Magnetic moments of LiEuSn (P63mc)

The starting structure is that of LiPrSn (P63mc), with Pr replaced by Eu.

VASP relaxed the atoms and the lattice in PBE+U, with PBE PAW potentials (Li_sv, Sn_d, Eu), a 520 eV cutoff, Gaussian smearing of 0.1 eV, U = 6 eV on Eu f and 3×3×4 k-points along the computed cell's own vectors. The spins are collinear and spin–orbit coupling is left out, so no moment has an orbital part. An atom's moment is the part within a sphere round it, so the atoms' moments needn't add up to the cell's. In a test, a search of spin orders like the one below ended with antiparallel spins for three in four known antiferromagnets, and with parallel ones for seven in eight ferromagnets.

Computing times, on virtual CPUs of a shared server
Method | k-points | Work | Runs | Total CPU time
PBE+U (VASP) | 3×3×4 | 1 cell of 24 atoms, relaxed | 6 | 53 h
A total includes any relaxation, mostly from another method's geometry, and further runs for band edges, spin states, other properties or references, whose cells and meshes can differ.

The PBE+U formation energy is against the pure elements, each relaxed by the same method, and has no fitted corrections. In a test on known compounds, such values lay typically 0.05 eV per atom from measured enthalpies, and over 0.18 in one case of ten. It doesn't show whether the crystal is stable against other compounds.

Net spin moment of the 24-atom cell: PBE+U gives 58.35 μB
Formation energy: PBE+U gives −0.510 eV/atom
Volume: PBE+U gives 27.80 Å³ per atom

In PBE+U the state given has parallel spins, and no gap or one of under 0.1 eV. Its spins started with sizes of 7 μB on Eu. The crystal was first relaxed from a start with parallel spins, and two other patterns of signs were then tried at that geometry. The first state is the one given. The nearest other had antiparallel spins that cancel, and lay 3 meV per atom of Eu above it. So small a difference leaves the true order open. The relaxation kept the symmetry of the atoms and their starting spins. Any distortions of under 0.02 Å were then averaged out.

The crystal is hexagonal, P63mc (No. 186), with a = 9.941 Å, c = 7.796 Å. These and the sites are of the conventional cell, and the computed one has 24 atoms.

Element | Site | Position | Spin moment in PBE+U (μB)
Li | 6c | 0.1676, 0.3352, 0.2139 | 0.00
Li | 2b | 2/3, 1/3, 0.3262 | 0.00
Sn | 6c | 0.3351, 0.1675, 0.2815 | 0.06
Sn | 2b | 1/3, 2/3, 0.1986 | 0.03
Eu | 6c | 0.5169, 0.0338, 0.0025 | 6.75
Eu | 2a | 0, 0, 0.0106 | 6.76